Relaxed structures: BaMn2Sn2

One point defect at a time was put into BaMn2Sn2: Sn vacancy; Ba vacancy. The perfect cell has 25 atoms. Its lattice was held, and the atoms relaxed.

A neutral Sn vacancy in BaMn2Sn2 (I4/mmm), 25-atom cell, spin-polarized, relaxed in PBEsol:
24
Lattice="-2.3025 6.9075 5.7488 2.3025 -6.9075 5.7488 6.9075 2.3025 5.7488" pbc="T T T"
Mn -0.706 2.23 2.637
Mn 2.303 0 2.948
Ba 2.416 -2.098 5.795
Ba 2.189 2.098 5.795
Ba -2.089 6.743 5.801
Sn 4.734 0.061 7.533
Sn 4.33 -4.426 7.644
Sn 0.275 4.426 7.644
Mn 4.461 2.683 8.422
Mn 3.009 4.678 8.385
Mn 2.303 0 8.658
Mn 7.054 -0.264 8.853
Mn 5.469 -2.237 9.03
Sn 2.62 -2.469 9.698
Sn 1.985 2.469 9.698
Sn 6.762 2.25 9.837
Sn 2.448 6.96 9.837
Ba 4.605 4.605 11.549
Ba 4.392 0.164 11.55
Sn 6.908 -2.303 11.802
Sn 6.779 2.241 13.282
Mn 7.051 -0.38 14.17
Mn 4.458 2.566 14.601
Mn 6.044 4.539 14.779

A neutral Ba vacancy in BaMn2Sn2 (I4/mmm), 25-atom cell, spin-polarized, relaxed in PBEsol:
{"group": "I4/m", "cell": {"a": 10.297, "c": 11.498}, "sites": [["Ba", "8h", 0.1009, 0.3014, 0.5], ["Mn", "4d", 0, 0.5, 0.25], ["Mn", "16i", 0.1012, 0.799, 0.2514], ["Sn", "4e", 0, 0, 0.3706], ["Sn", "16i", 0.0977, 0.2963, 0.129]]}
